Computed properties of Pd4Au5 (Immm)

The starting structure is a calculated one from the Alexandria database (agm005536742).

Structure relaxed by r2SCAN in our DFT code. Also run on that structure: the hybrid HSE06 (our DFT code). Relaxed separately: PBEsol (our DFT code) and the machine-learned potential PET-OMat-S.

Computing times, on virtual CPUs of a shared AMD EPYC server
Method | k-points | One run
r2SCAN (our DFT code) | 11×11×11 | 2.2 min on 2 CPUs
r2SCAN (VASP) | 11×11×11 | not given
PBEsol (our DFT code) | 11×11×11 | 82 s on 2 CPUs
mTASK (VASP) | 11×11×11 | not given
r2SCAN+SOC (our DFT code) | 11×11×11 | 2.1 min on 8 CPUs
HSE06 (our DFT code) | 10×10×10 | 2.2 min on 16 CPUs
PET-OMat-S | n/a | under 1 s on 1 CPU
One run is the wall time to compute the 9-atom cell from scratch, at fixed geometry with those k-points, plus any analysis of its bands, orbitals and charges, which differs between methods.

HSE06 tends to make a metal's bands too wide and its moments too large, so a GGA is often nearer to measurement. The density of states is a broadened average over interpolated bands, and can be 20% or more from the value at the Fermi level itself.

Property | r2SCAN | HSE06 | PBEsol | PET-OMat-S
Formation energy (eV/atom) | −0.094 | n/a | −0.076 | −0.095
Volume per atom (Å³) | 16.32 | n/a | 15.86 | 16.71
Bulk modulus (GPa) | n/a | n/a | 189 | 150
Density of states at E_F (states/eV per atom) | 0.50 | 0.27 | 0.60 | n/a
Shear modulus (GPa) | n/a | n/a | 47 | 31
Debye temperature from elasticity (K) | n/a | n/a | 226 | 186
Highest phonon at Γ (cm⁻¹) | n/a | n/a | 183 | 168

It has no band gap in r2SCAN, and the states at the Fermi level are mainly Pd d. It has none in HSE06 either.

At 0 K, PBEsol finds no imaginary vibration at the zone centre.

The crystal is orthorhombic, Immm (No. 71), with a = 2.875 Å, b = 8.571 Å, c = 11.920 Å. Its sites are Pd 8l (0, 0.332, 0.3330); Au 2a (0, 0, 0), 4g (0, 0.331, 0), 4i (0, 0, 0.3276).